Crystal record: AgIn2Bi (R3m)

The starting structure is a calculated one from the Alexandria database (agm005116322).

Method
VASP relaxed the cell in r2SCAN, with PBE PAW potentials (Ag, In_d, Bi_d), a 500 eV cutoff, Gaussian smearing of 0.1 eV. That geometry also served for the hybrid HSE06 (VASP). A copy was also relaxed with PBEsol (VASP) and the machine-learned potential SevenNet-0.

Computing times, on virtual CPUs of a shared Intel Xeon server
Method | k-points | One run
r2SCAN (VASP) | 10×10×10 | not given
r2SCAN (GPAW) | 10×10×10 | 4.1 min on 8 CPUs
PBEsol (VASP) | 10×10×10 | not given
mTASK (VASP) | 10×10×10 | not given
r2SCAN+D4 (VASP) | 10×10×10 | not given
HSE06 (VASP) | 8×8×8 | not given
SevenNet-0 | n/a | under 1 s on 1 CPU
One run is the wall time to compute the 4-atom cell from scratch, at fixed geometry with those k-points, plus any analysis of its bands, orbitals and charges, which differs between methods. HSE06 (VASP) takes its exact exchange from every second k-point along each axis.

The Fermi velocity is from interpolated bands, which at times puts it 10 to 20% too low. HSE06 tends to make a metal's bands too wide and its moments too large, so a GGA is often nearer to measurement. The density of states is a broadened average over interpolated bands, and can be 20% or more from the value at the Fermi level itself.

Properties
Property | Method and value
Formation energy (eV/atom) | r2SCAN gives 0.050, PBEsol gives 0.061, SevenNet-0 gives 0.012
Volume per atom (Å³) | r2SCAN gives 27.07, PBEsol gives 26.15, SevenNet-0 gives 27.72
Bulk modulus (GPa) | SevenNet-0 gives 42
Density of states at E_F (states/eV per atom) | r2SCAN gives 0.34, HSE06 gives 0.30, PBEsol gives 0.37
Mean Fermi velocity (10⁵ m/s) | r2SCAN gives 10.5, HSE06 gives 11.4, PBEsol gives 9.8

It has no band gap in r2SCAN. It has none in HSE06 either.

Stability
At 0 K, SevenNet-0 finds no imaginary vibration in a supercell of 32 atoms. In r2SCAN it is unstable against its elements.

Structure
data_AgIn2Bi
_symmetry_space_group_name_H-M 'R3m'
_symmetry_Int_Tables_number 160
_cell_length_a 4.539
_cell_length_b 4.539
_cell_length_c 18.199
_cell_angle_alpha 90
_cell_angle_beta 90
_cell_angle_gamma 120
loop_
_atom_site_label
_atom_site_fract_x
_atom_site_fract_y
_atom_site_fract_z
Ag1 0 0 0.9974
In1 0 0 0.3963
In2 0 0 0.5949
Bi1 0 0 0.8308